Computed properties of TiCuAl (P-6m2)

The starting structure is a calculated one from the Alexandria database (agm001259503).

We optimised the atoms and lattice with plane-wave r2SCAN in our DFT code, keeping the symmetry. We then ran the hybrid HSE06 (our DFT code) on the result. For comparison we relaxed it with PBEsol (our DFT code) and the machine-learned potential PET-OMat-S.

Computing times, on virtual CPUs of a shared AMD EPYC server
Method | k-points | One run
r2SCAN (our DFT code) | 10×10×13 | 27 s on 1 CPU
r2SCAN (VASP) | 10×10×13 | not given
PBEsol (our DFT code) | 10×10×13 | 20 s on 1 CPU
r2SCAN-L (VASP) | 10×10×13 | not given
r2SCAN+rVV10 (our DFT code) | 10×10×13 | 36 s on 1 CPU
HSE06 (our DFT code) | 10×10×12 | 34 s on 4 CPUs
HSEsol (our DFT code) | 10×10×12 | 39 s on 4 CPUs
PET-OMat-S | n/a | under 1 s on 1 CPU
One run is the wall time to compute the 3-atom cell from scratch, at fixed geometry with those k-points, plus any analysis of its bands, orbitals and charges, which differs between methods.

The Fermi velocity is from interpolated bands, which at times puts it 10 to 20% too low. HSE06 tends to make a metal's bands too wide and its moments too large, so a GGA is often nearer to measurement. The density of states is a broadened average over interpolated bands, and can be 20% or more from the value at the Fermi level itself.

{"space_group": "P-6m2 (No. 187)", "abc_angstrom": [4.186, 4.186, 2.895], "angles": [90, 90, 120], "sites": [["Al", "1f", 0.6667, 0.3333, 0.5], ["Ti", "1a", 0, 0, 0], ["Cu", "1d", 0.3333, 0.6667, 0.5]]}

Property | r2SCAN | HSE06 | PBEsol | PET-OMat-S
Formation energy (eV/atom) | −0.321 | n/a | −0.296 | −0.291
Volume per atom (Å³) | 14.65 | n/a | 14.43 | 14.90
Bulk modulus (GPa) | n/a | n/a | 131 | 112
Density of states at E_F (states/eV per atom) | 0.71 | 0.50 | 0.80 | n/a
Shear modulus (GPa) | n/a | n/a | 78 | 67
Debye temperature from elasticity (K) | n/a | n/a | 519 | 487
Highest phonon at Γ (cm⁻¹) | n/a | n/a | 367 | 350
Mean Fermi velocity (10⁵ m/s) | 3.3 | 4.2 | 2.9 | n/a

It has no band gap in r2SCAN, and the states at the Fermi level are mainly Ti d. It has none in HSE06 or HSEsol either. The force field EAM disagrees on the shear modulus, giving 23 GPa.

At 0 K, PBEsol finds no imaginary vibration at the zone centre.